Crystal record: In4P3Sb (Cm)

This crystal was built from Ga4P3Sb (Cm; itself made from GaP by substitution) by replacing Ga by In.

How was it computed?
PBEsol: plane-wave DFT (our DFT code), gave the structure
PET-OMat-S: machine-learned potential, relaxed for itself
r2SCAN: meta-GGA DFT (our DFT code), relaxed for itself

Computing times, on virtual CPUs of a shared Intel Xeon (Granite Rapids) server
Method | k-points | One run
PBEsol (our DFT code) | 7×7×4 | 3 min on 1 CPU
r2SCAN (our DFT code) | 7×7×4 | 2.6 min on 2 CPUs
PET-OMat-S | n/a | under 1 s on 1 CPU
One run is the wall time to compute the 8-atom cell from scratch, at fixed geometry with those k-points, plus any analysis of its bands, orbitals and charges, which differs between methods.

The formation energy's elemental references include orthorhombic P.

Where are the atoms?
{"space_group": "Cm (No. 8)", "abc_angstrom": [14.157, 4.263, 7.399], "angles": [90, 100.01, 90], "sites": [["P", "2a", 0.3091, 0, 0.4304], ["P", "2a", 0.5621, 0, 0.1854], ["P", "2a", 0.8147, 0, 0.9463], ["In", "2a", 0.9972, 0, 0.0179], ["In", "2a", 0.2646, 0, 0.7548], ["In", "2a", 0.4916, 0, 0.4759], ["In", "2a", 0.7463, 0, 0.2503], ["Sb", "2a", 0.0645, 0, 0.6889]]}

What does the calculation predict?
Method | Band gap (eV) | Formation energy (eV/atom) | Volume per atom (Å³) | Bulk modulus (GPa)
PBEsol | 0.00 | −0.142 | 27.49 | 59
PET-OMat-S | n/a | −0.169 | 28.76 | 50
r2SCAN | 0.18 | n/a | 27.91 | n/a

It has no band gap in PBEsol. Local-orbital PBE in the program CP2K has no result, as it failed a test of convergence.

What has been measured?
The measured band gap is 0.834 eV at 10 K (quoted by Talwar et al., 2023; on samples of about this composition whose sites are disordered), while PBEsol gives 0.00 eV.

What is known of its stability?
At 0 K, PBEsol finds no imaginary vibration at the zone centre.